Relaxed structures: In5P3As2

Biaxial strain was applied to In5P3As2 in the (0001) plane. Positive strain is tensile. Indices refer to the conventional cell of the ordered crystal (R3m). On the cubic axes of the simpler crystal in which P and As aren't told apart, (0001) is of the type {111}. The atoms and the rest of the lattice relaxed, so that the only stress is the imposed one.

In5P3As2 (R3m), -2.4% biaxial strain in the (0001) plane, relaxed in PBEsol (VASP):
{"group": "R3m", "cell": {"a": 4.115, "c": 52.425}, "sites": [["As", "3a", 0, 0, 0.4497], ["As", "3a", 0, 0, 0.6489], ["In", "3a", 0, 0, 0.0013], ["In", "3a", 0, 0, 0.2004], ["In", "3a", 0, 0, 0.3997], ["In", "3a", 0, 0, 0.5989], ["In", "3a", 0, 0, 0.802], ["P", "3a", 0, 0, 0.0497], ["P", "3a", 0, 0, 0.2489], ["P", "3a", 0, 0, 0.8504]]}

In5P3As2 (R3m), -1.2% biaxial strain in the (0001) plane, relaxed in PBEsol (VASP):
{"group": "R3m", "cell": {"a": 4.166, "c": 52.028}, "sites": [["As", "3a", 0, 0, 0.4499], ["As", "3a", 0, 0, 0.6492], ["In", "3a", 0, 0, 0.001], ["In", "3a", 0, 0, 0.2002], ["In", "3a", 0, 0, 0.3994], ["In", "3a", 0, 0, 0.5987], ["In", "3a", 0, 0, 0.8018], ["P", "3a", 0, 0, 0.0499], ["P", "3a", 0, 0, 0.2492], ["P", "3a", 0, 0, 0.8506]]}

In5P3As2 (R3m), +1.2% biaxial strain in the (0001) plane, relaxed in PBEsol (VASP):
{"group": "R3m", "cell": {"a": 4.267, "c": 51.273}, "sites": [["As", "3a", 0, 0, 0.4504], ["As", "3a", 0, 0, 0.6497], ["In", "3a", 0, 0, 0.0006], ["In", "3a", 0, 0, 0.1998], ["In", "3a", 0, 0, 0.399], ["In", "3a", 0, 0, 0.5983], ["In", "3a", 0, 0, 0.8013], ["P", "3a", 0, 0, 0.0503], ["P", "3a", 0, 0, 0.2496], ["P", "3a", 0, 0, 0.851]]}

In5P3As2 (R3m), +2.4% biaxial strain in the (0001) plane, relaxed in PBEsol (VASP):
{"group": "R3m", "cell": {"a": 4.318, "c": 50.919}, "sites": [["As", "3a", 0, 0, 0.4506], ["As", "3a", 0, 0, 0.6499], ["In", "3a", 0, 0, 0.0003], ["In", "3a", 0, 0, 0.1996], ["In", "3a", 0, 0, 0.3988], ["In", "3a", 0, 0, 0.5981], ["In", "3a", 0, 0, 0.8011], ["P", "3a", 0, 0, 0.0505], ["P", "3a", 0, 0, 0.2498], ["P", "3a", 0, 0, 0.8512]]}

In5P3As2 (R3m), +2.4% biaxial strain in the (0001) plane, other dimensions held, relaxed in PBEsol (VASP):
{"group": "R3m", "cell": {"a": 4.318, "c": 51.648}, "sites": [["As", "3a", 0, 0, 0.4505], ["As", "3a", 0, 0, 0.6498], ["In", "3a", 0, 0, 0.0005], ["In", "3a", 0, 0, 0.1998], ["In", "3a", 0, 0, 0.399], ["In", "3a", 0, 0, 0.5983], ["In", "3a", 0, 0, 0.8013], ["P", "3a", 0, 0, 0.0503], ["P", "3a", 0, 0, 0.2496], ["P", "3a", 0, 0, 0.851]]}
